Orthorhombic Ni6AlBi from first principles

This crystal was derived from Ni6GaBi (Pmm2; itself made from Cu3Sn by substitution) by replacing Ga by Al.

How was it computed?
PBE: plane-wave DFT (VASP), gave the structure
PET-OMat-S: machine-learned potential, relaxed for itself

Computing times, on virtual CPUs of a shared server
Method | k-points | One run
PBE (VASP) | 9×7×8 | 1.8 min on 6 CPUs
PET-OMat-S | n/a | under 1 s on 1 CPU
One run is the wall time to compute the 8-atom cell from scratch, at fixed geometry with those k-points, plus any analysis of its bands, orbitals and charges, which differs between methods.

The density of states is a broadened average over interpolated bands, and can be 20% or more from the value at the Fermi level itself. The orbitals' densities at the program's own Fermi level add up to more than the PBE density of states. Two such values in three are over 10% too low, and some by half. The properties listed below are for a state with no moment on Ni.

Where are the atoms?
The crystal is orthorhombic (Pmm2). Its primitive cell in extended XYZ format, in Å:
8
Lattice="0 4.2168 0 0 0 5.3577 4.507 0 0" pbc="T T T"
Ni 1.446 2.108 0
Ni 0.735 0 4.124
Ni 3.722 2.108 4.098
Ni 0.735 0 1.233
Ni 3.722 2.108 1.26
Ni 3.182 0 2.679
Al 3.019 0 0
Bi 1.467 2.108 2.679

What does the calculation predict?
Property | Method and value
Formation energy (eV/atom) | PBE gives −0.114, PET-OMat-S gives −0.093
Volume per atom (Å³) | PBE gives 12.73, PET-OMat-S gives 12.61
Bulk modulus (GPa) | PET-OMat-S gives 159
Density of states at E_F (states/eV per atom) | PBE gives 0.77

It has no band gap in PBE, and the states at the Fermi level are mainly Ni d.

What is known of its stability?
At 0 K, PET-OMat-S finds no imaginary vibration in a supercell of 64 atoms.